Relaxed structures: PdAs2

One point defect at a time was put into PdAs2: As vacancy; As interstitial. The perfect cell has 27 atoms. Its lattice was held, and the atoms relaxed.

A neutral As vacancy in PdAs2 (I4/mmm), 27-atom cell, relaxed in PBE+D3(BJ) (VASP):
{"group": "I4mm", "cell": {"a": 8.966, "c": 11.409}, "sites": [["As", "2a", 0, 0, 0.6378], ["As", "8c", 0.1596, 0.1596, 0.1505], ["As", "8c", 0.1706, 0.1706, 0.8533], ["As", "8d", 0, 0.3164, 0.3558], ["As", "8d", 0, 0.3343, 0.6453], ["Pd", "2a", 0, 0, 0.9919], ["Pd", "8c", 0.1662, 0.1662, 0.5026], ["Pd", "8d", 0, 0.3354, 0.9972]]}

A neutral As interstitial in PdAs2 (I4/mmm), 27-atom cell, relaxed in PBE+D3(BJ) (VASP):
28
Lattice="4.483 -4.483 5.7043 4.483 4.483 -5.7043 4.483 4.483 5.7043" pbc="T T T"
As 6.086 4.716 -1.865
As 4.707 1.613 -1.623
As 7.493 1.615 -1.626
Pd 3.194 0.226 0.097
Pd 9.002 0.227 0.092
Pd 6.099 3.125 0.081
Pd 9.019 6.253 0.091
Pd 6.102 0.231 0.307
As 1.613 -1.255 1.626
As 7.59 4.682 1.638
As 4.535 1.804 1.725
As 7.674 1.811 1.721
As 4.571 -1.303 1.763
As 7.637 -1.307 1.757
As 6.101 -1.841 3.841
As 6.1 4.603 3.844
As 4.145 0.218 3.853
As 8.021 0.219 3.857
As 6.098 2.029 3.861
As 9.189 3.309 4.103
As 11.976 3.308 4.101
Pd 4.588 -1.308 5.757
Pd 7.615 -1.317 5.762
Pd 7.666 1.78 5.8
Pd 10.584 1.789 5.811
As 6.096 -2.769 7.345
As 9.095 0.2 7.338
As 6.106 0.246 7.361
